Computed properties of Sr3CuTiO6 (C2/c)

This crystal was derived from Sr3CuIrO6 (C2/c) by replacing Ir by Ti.

VASP relaxed the cell in PBEsol, with PBE PAW potentials (O, Ti_sv, Cu, Sr_sv), a 520 eV cutoff, Gaussian smearing of 0.1 eV. That geometry also served for the hybrid HSE06 (VASP). A copy was also relaxed with the machine-learned potential PET-OMat-S.

Computing times, on virtual CPUs of a shared AMD EPYC server
Method | k-points | One run
PBEsol (VASP) | 5×5×5 | not given
HSE06 (VASP) | 3×3×3 | not given
PET-OMat-S | n/a | under 1 s on 1 CPU
PBEsol+DMFT (w2dynamics) | 6×6×6 | 16 min on 16 CPUs
One run is the wall time to compute the 22-atom cell from scratch, at fixed geometry with those k-points, plus any analysis of its bands, orbitals and charges, which differs between methods. DMFT's k-points and times are for primitive cells, which can have fewer atoms, and one run covers its bands and all the iterations of its loop.

The spins were started parallel, and another order may lie lower.

{"space_group": "C2/c (No. 15)", "abc_angstrom": [9.135, 9.731, 6.679], "angles": [90, 93.92, 90], "sites": [["O", "8f", 0.0587, 0.6614, 0.0411], ["O", "8f", 0.147, 0.0793, 0.4296], ["O", "8f", 0.2161, 0.3126, 0.2167], ["Cu", "4e", 0, 0.3019, 0.25], ["Sr", "4e", 0, 0.1007, 0.75], ["Sr", "8f", 0.3159, 0.0743, 0.1182], ["Ti", "4d", 0.25, 0.75, 0]]}

Property | Method and value
Band gap (eV) | PBEsol gives 0.48, HSE06 gives 3.27
Formation energy (eV/atom) | PBEsol gives −2.619
Spin moment per atom (μB) | PBEsol gives 0.09, HSE06 gives 0.09
Volume per atom (Å³) | PBEsol gives 13.46, PET-OMat-S gives 14.08
Bulk modulus (GPa) | PET-OMat-S gives 95

In PBEsol the valence edge is mainly O p and Cu d; the conduction edge is mainly Cu d and O p. Dynamical mean-field theory (PBEsol+DMFT in w2dynamics; U = 9.4 eV and J = 0.98 eV on Cu d; a static U of 8 eV on O p) describes the paramagnet at 600 K. Such results depend on U and J, and a gap is typically 0.6 eV off. The paramagnet is an insulator, whose states are 33% Cu d just below the gap and 16% just above. It has a gap of about 2.7 eV and unscreened d moments of up to 0.8 μB.

At 0 K, PET-OMat-S finds no imaginary vibration at the zone centre.